Hexagonal Zn2Mn3SbO8 from first principles

The starting structure is that of Li2Ni3SbO8 (P31c), with Ni replaced by Mn, and Li replaced by Zn.

VASP relaxed the atoms and the lattice in PBE+U, with PBE PAW potentials (O, Mn_pv, Zn, Sb), a 520 eV cutoff, Gaussian smearing of 0.05 eV, U = 3.9 eV on Mn d and 4×4×2 k-points along the computed cell's own vectors. r2SCAN was run once at that geometry, with no U, from the same starting spins. The spins are collinear and spin–orbit coupling is left out, so no moment has an orbital part. An atom's moment is the part within a sphere round it, so the atoms' moments needn't add up to the cell's. In a test, such moments on V to Ni lay typically 0.2 to 0.4 μB from measured ordered moments. In a test, a search of spin orders like the one below ended with antiparallel spins for three in four known antiferromagnets, and with parallel ones for seven in eight ferromagnets.

Computing times, on virtual CPUs of a shared Intel Xeon server
Method | k-points | Work | Runs | Total CPU time
PBE+U (VASP) | 4×4×2 | 1 cell of 28 atoms, relaxed | 7 | 2.6 h
r2SCAN (VASP) | 4×4×2 | 1 cell of 28 atoms, fixed geometry | 1 | 45 min
A total includes any relaxation, mostly from another method's geometry, and further runs for band edges, spin states, other properties or references, whose cells and meshes can differ.

In a metal, r2SCAN tends to overstate moments. The PBE+U formation energy is against the pure elements, each relaxed by the same method but with no U on Mn. It includes the fitted corrections of Wang et al. (2021) that the Materials Project uses: −0.687 eV for each O and −1.668 eV for each Mn. In a test on known compounds, such values lay typically 0.05 eV per atom from measured enthalpies, and over 0.18 in one case of ten. It doesn't show whether the crystal is stable against other compounds.

Net spin moment of the 28-atom cell: PBE+U gives 0.00 μB, r2SCAN gives 0.00 μB
Formation energy: PBE+U gives −1.932 eV/atom
Volume: PBE+U gives 11.92 Å³ per atom

In PBE+U the state given has antiparallel spins that cancel, and no gap or one of under 0.1 eV. Its spins started with sizes of 5 μB on Mn. The crystal was first relaxed from a start with parallel spins, and two other patterns of signs were then tried at that geometry. The lower lay 3 meV per atom of Mn below the first state, so it was relaxed in its turn and is the one given. The first had parallel spins, with a net moment of 27.96 μB for this cell. So small a difference leaves the true order open. The relaxation kept the symmetry of the atoms and their starting spins. Any distortions of under 0.02 Å were then averaged out. The crystal started in the space group P31c and ended in P63mc. That change may belong to this one state at 0 K, and need not be seen in a sample.

The crystal is hexagonal (P63mc). Its 28-atom cell in extended XYZ format, in Å:
28
Lattice="6.1163 0 0 -3.0582 5.2969 0 0 0 10.3054" pbc="T T T"
O -1.517 4.407 6.034
O -1.384 2.732 3.657
O 0 3.531 1.151
O 0 0 3.095
O 0 0 8.248
O 0 1.78 6.034
O 0 5.13 3.657
O 1.384 2.732 3.657
O 1.542 0.89 0.881
O 1.517 4.407 6.034
O 1.674 2.565 8.81
O 3.058 0.167 8.81
O 3.058 1.766 6.304
O 3.058 3.517 0.881
O 4.443 2.565 8.81
O 4.575 0.89 0.881
Mn -1.498 4.396 2.19
Mn 0 1.801 2.19
Mn 1.498 4.396 2.19
Mn 1.56 0.901 7.343
Mn 3.058 3.496 7.343
Mn 4.556 0.901 7.343
Zn 0 3.531 9.444
Zn 0 0 10.146
Zn 0 0 4.993
Zn 3.058 1.766 4.292
Sb 0 3.531 4.968
Sb 3.058 1.766 10.121

Spin moments in μB, in the same order of atoms:
PBE+U: −0.01 0.02 −0.06 −0.06 0.06 −0.01 0.02 0.02 0.01 −0.01 −0.02 −0.02 0.06 0.01 −0.02 0.01 4.41 4.41 4.41 −4.41 −4.41 −4.41 0.00 −0.01 0.01 0.00 −0.02 0.02
r2SCAN: −0.04 0.04 0.01 0.00 0.00 −0.04 0.04 0.04 0.04 −0.04 −0.04 −0.04 −0.01 0.04 −0.04 0.04 4.27 4.27 4.27 −4.27 −4.27 −4.27 −0.01 −0.01 0.01 0.01 −0.03 0.03